Relaxed structures: Na4Pd3AuPb4

In Na4Pd3AuPb4, every Na atom was replaced by Li, K or Cd. Each began in the structure of Na4Pd3AuPb4, and the atoms and the lattice relaxed within its symmetry.

Cd4Pd3AuPb4 (C222), relaxed in PBEsol:
{"group": "C222", "cell": {"a": 9.497, "b": 9.646, "c": 5.648}, "sites": [["Au", "2d", 0, 0, 0.5], ["Cd", "8l", 0.248, 0.4238, 0.7535], ["Pb", "8l", 0.0881, 0.2558, 0.2461], ["Pd", "2a", 0, 0, 0], ["Pd", "2b", 0, 0.5, 0], ["Pd", "2c", 0, 0.5, 0.5]]}
